Relaxed structures: TiS

In TiS, one S atom in 18 was replaced by P, Cl or Se. All runs used one cell of 36 atoms, in which the atoms and the lattice relaxed.

P substituting for S in TiS (P63/mmc), 1 in 18, relaxed in r2SCAN:
{"group": "R3m", "cell": {"a": 9.824, "c": 19.22}, "sites": [["P", "3a", 0, 0, 0.9723], ["S", "3a", 0, 0, 0.3055], ["S", "3a", 0, 0, 0.6389], ["S", "9b", 0.222, 0.4441, 0.4722], ["S", "9b", 0.2221, 0.4442, 0.8055], ["S", "9b", 0.2221, 0.1111, 0.4723], ["S", "18c", 0.0002, 0.3334, 0.3056], ["Ti", "9b", 0.1107, 0.2214, 0.5556], ["Ti", "9b", 0.1107, 0.2215, 0.8892], ["Ti", "9b", 0.1108, 0.2216, 0.7222], ["Ti", "9b", 0.1109, 0.2217, 0.0553], ["Ti", "9b", 0.1109, 0.2218, 0.3888], ["Ti", "9b", 0.1111, 0.2222, 0.2223]]}

P substituting for S in TiS (P63/mmc), 1 in 18, relaxed in PBEsol:
{"group": "R3m", "cell": {"a": 9.637, "c": 19.211}, "sites": [["P", "3a", 0, 0, 0.9722], ["S", "3a", 0, 0, 0.3055], ["S", "3a", 0, 0, 0.6389], ["S", "9b", 0.222, 0.111, 0.4724], ["S", "9b", 0.2221, 0.4442, 0.4723], ["S", "9b", 0.2221, 0.1111, 0.1387], ["S", "18c", 0.0001, 0.3333, 0.6389], ["Ti", "9b", 0.1105, 0.5553, 0.7222], ["Ti", "9b", 0.1107, 0.5553, 0.5556], ["Ti", "9b", 0.1109, 0.2217, 0.5556], ["Ti", "9b", 0.1109, 0.2218, 0.7222], ["Ti", "9b", 0.111, 0.2221, 0.3888], ["Ti", "9b", 0.1111, 0.5556, 0.889]]}

P substituting for S in TiS (P63/mmc), 1 in 18, relaxed in HSE06:
{"group": "R3m", "cell": {"a": 9.651, "c": 19.349}, "sites": [["P", "3a", 0, 0, 0.9723], ["S", "3a", 0, 0, 0.3055], ["S", "3a", 0, 0, 0.6389], ["S", "9b", 0.2221, 0.4442, 0.4722], ["S", "9b", 0.2222, 0.4443, 0.8056], ["S", "9b", 0.2222, 0.4444, 0.1389], ["S", "18c", 0.0002, 0.3334, 0.6389], ["Ti", "9b", 0.1107, 0.2215, 0.8891], ["Ti", "9b", 0.1109, 0.2217, 0.0554], ["Ti", "9b", 0.1109, 0.2218, 0.5556], ["Ti", "9b", 0.1109, 0.5555, 0.8891], ["Ti", "9b", 0.111, 0.2219, 0.3887], ["Ti", "9b", 0.111, 0.222, 0.7221]]}

Cl substituting for S in TiS (P63/mmc), 1 in 18, relaxed in r2SCAN:
{"group": "R3m", "cell": {"a": 9.795, "c": 19.326}, "sites": [["Cl", "3a", 0, 0, 0.9723], ["S", "3a", 0, 0, 0.3057], ["S", "3a", 0, 0, 0.6387], ["S", "9b", 0.2206, 0.1103, 0.1374], ["S", "9b", 0.2207, 0.1103, 0.4733], ["S", "9b", 0.2218, 0.1109, 0.806], ["S", "18c", 0.0011, 0.3338, 0.9722], ["Ti", "9b", 0.0995, 0.5498, 0.7239], ["Ti", "9b", 0.1017, 0.5508, 0.5534], ["Ti", "9b", 0.1086, 0.5543, 0.2226], ["Ti", "9b", 0.1101, 0.2202, 0.2219], ["Ti", "9b", 0.1106, 0.2212, 0.7221], ["Ti", "9b", 0.1111, 0.2221, 0.3894]]}

Cl substituting for S in TiS (P63/mmc), 1 in 18, relaxed in PBEsol:
{"group": "R3m", "cell": {"a": 9.609, "c": 19.287}, "sites": [["Cl", "3a", 0, 0, 0.9723], ["S", "3a", 0, 0, 0.3055], ["S", "3a", 0, 0, 0.6389], ["S", "9b", 0.2213, 0.1106, 0.4727], ["S", "9b", 0.2214, 0.1107, 0.1385], ["S", "9b", 0.2222, 0.1111, 0.8055], ["S", "18c", 0.001, 0.3335, 0.9722], ["Ti", "9b", 0.1051, 0.5526, 0.7237], ["Ti", "9b", 0.1062, 0.5531, 0.5538], ["Ti", "9b", 0.1097, 0.5548, 0.2224], ["Ti", "9b", 0.1107, 0.2215, 0.2221], ["Ti", "9b", 0.111, 0.5555, 0.3888], ["Ti", "9b", 0.111, 0.2219, 0.3891]]}

Cl substituting for S in TiS (P63/mmc), 1 in 18, relaxed in HSE06:
{"group": "R3m", "cell": {"a": 9.64, "c": 19.391}, "sites": [["Cl", "3a", 0, 0, 0.9725], ["S", "3a", 0, 0, 0.3058], ["S", "3a", 0, 0, 0.6385], ["S", "9b", 0.2208, 0.1104, 0.4732], ["S", "9b", 0.2209, 0.1104, 0.1376], ["S", "9b", 0.2217, 0.1109, 0.8059], ["S", "18c", 0.001, 0.3338, 0.9722], ["Ti", "9b", 0.1005, 0.5502, 0.7236], ["Ti", "9b", 0.1029, 0.5515, 0.5538], ["Ti", "9b", 0.1083, 0.5541, 0.2225], ["Ti", "9b", 0.1102, 0.2203, 0.2219], ["Ti", "9b", 0.1105, 0.2209, 0.7222], ["Ti", "9b", 0.1107, 0.5553, 0.056]]}

Se substituting for S in TiS (P63/mmc), 1 in 18, relaxed in r2SCAN:
{"group": "R3m", "cell": {"a": 9.836, "c": 19.291}, "sites": [["S", "3a", 0, 0, 0.3056], ["S", "3a", 0, 0, 0.6389], ["S", "9b", 0.2205, 0.1102, 0.4734], ["S", "9b", 0.2211, 0.1106, 0.1371], ["S", "9b", 0.222, 0.444, 0.4728], ["S", "18c", 0.0008, 0.3355, 0.9722], ["Se", "3a", 0, 0, 0.9722], ["Ti", "9b", 0.1001, 0.55, 0.7231], ["Ti", "9b", 0.1014, 0.5507, 0.5542], ["Ti", "9b", 0.11, 0.2199, 0.2217], ["Ti", "9b", 0.1101, 0.2201, 0.7222], ["Ti", "9b", 0.1104, 0.5552, 0.2228], ["Ti", "9b", 0.1108, 0.2216, 0.3893]]}

Se substituting for S in TiS (P63/mmc), 1 in 18, relaxed in PBEsol:
{"group": "R3m", "cell": {"a": 9.649, "c": 19.276}, "sites": [["S", "3a", 0, 0, 0.3055], ["S", "3a", 0, 0, 0.639], ["S", "9b", 0.2205, 0.1102, 0.4732], ["S", "9b", 0.2209, 0.1105, 0.1376], ["S", "9b", 0.222, 0.444, 0.4725], ["S", "18c", 0.0007, 0.335, 0.9722], ["Se", "3a", 0, 0, 0.9722], ["Ti", "9b", 0.1026, 0.5513, 0.7233], ["Ti", "9b", 0.1035, 0.5517, 0.554], ["Ti", "9b", 0.1105, 0.2209, 0.2219], ["Ti", "9b", 0.1107, 0.5553, 0.2227], ["Ti", "9b", 0.1107, 0.2214, 0.7222], ["Ti", "9b", 0.1107, 0.2215, 0.3892]]}

Se substituting for S in TiS (P63/mmc), 1 in 18, relaxed in HSE06:
{"group": "R3m", "cell": {"a": 9.669, "c": 19.393}, "sites": [["S", "3a", 0, 0, 0.3057], ["S", "3a", 0, 0, 0.6388], ["S", "9b", 0.2206, 0.1103, 0.4733], ["S", "9b", 0.221, 0.1105, 0.1374], ["S", "9b", 0.2222, 0.4443, 0.4726], ["S", "18c", 0.0006, 0.335, 0.9722], ["Se", "3a", 0, 0, 0.9722], ["Ti", "9b", 0.1013, 0.5506, 0.7232], ["Ti", "9b", 0.1026, 0.5513, 0.5542], ["Ti", "9b", 0.1101, 0.5551, 0.2226], ["Ti", "9b", 0.1102, 0.2203, 0.2219], ["Ti", "9b", 0.1103, 0.2205, 0.7222], ["Ti", "9b", 0.1111, 0.5556, 0.0559]]}
